Relaxed structures: Ga2AlInO6

One point defect at a time was put into Ga2AlInO6: Al vacancy; In-on-Ga antisite (site 1 of 2). The perfect cell has 40 atoms. Its lattice was held, and the atoms relaxed.

A neutral Al vacancy in Ga2AlInO6 (R3), 40-atom cell, spin-polarized, relaxed in PBEsol (VASP):
{"group": "R3", "cell": {"a": 10.156, "c": 13.643}, "sites": [["Al", "9b", 0.1662, 0.8325, 0.1829], ["Ga", "3a", 0, 0, 0.1502], ["Ga", "3a", 0, 0, 0.65], ["Ga", "9b", 0.1683, 0.8304, 0.9735], ["Ga", "9b", 0.1699, 0.8288, 0.4828], ["In", "3a", 0, 0, 0.3658], ["In", "9b", 0.1662, 0.3368, 0.6973], ["O", "9b", 0.0025, 0.1716, 0.5802], ["O", "9b", 0.0061, 0.6726, 0.5772], ["O", "9b", 0.0064, 0.1601, 0.2473], ["O", "9b", 0.0329, 0.8495, 0.0863], ["O", "9b", 0.0337, 0.3501, 0.089], ["O", "9b", 0.149, 0.4702, 0.5817], ["O", "9b", 0.1508, 0.682, 0.088], ["O", "9b", 0.1587, 0.141, 0.7422]]}

A neutral In-on-Ga antisite (site 1 of 2) in Ga2AlInO6 (R3), 40-atom cell, relaxed in PBEsol (VASP):
{"group": "R3", "cell": {"a": 10.156, "c": 13.643}, "sites": [["Al", "3a", 0, 0, 0.8497], ["Al", "9b", 0.1695, 0.3393, 0.1825], ["Ga", "3a", 0, 0, 0.6406], ["Ga", "9b", 0.0006, 0.5019, 0.6394], ["Ga", "9b", 0.1662, 0.8326, 0.4813], ["In", "3a", 0, 0, 0.1444], ["In", "3a", 0, 0, 0.3617], ["In", "9b", 0.0045, 0.5004, 0.3607], ["O", "9b", 0.0046, 0.6762, 0.5788], ["O", "9b", 0.0061, 0.1742, 0.5804], ["O", "9b", 0.0065, 0.1692, 0.2493], ["O", "9b", 0.0297, 0.3465, 0.0894], ["O", "9b", 0.0335, 0.8344, 0.0828], ["O", "9b", 0.1493, 0.1344, 0.7544], ["O", "9b", 0.1554, 0.6813, 0.0883], ["O", "9b", 0.1712, 0.4951, 0.5808]]}
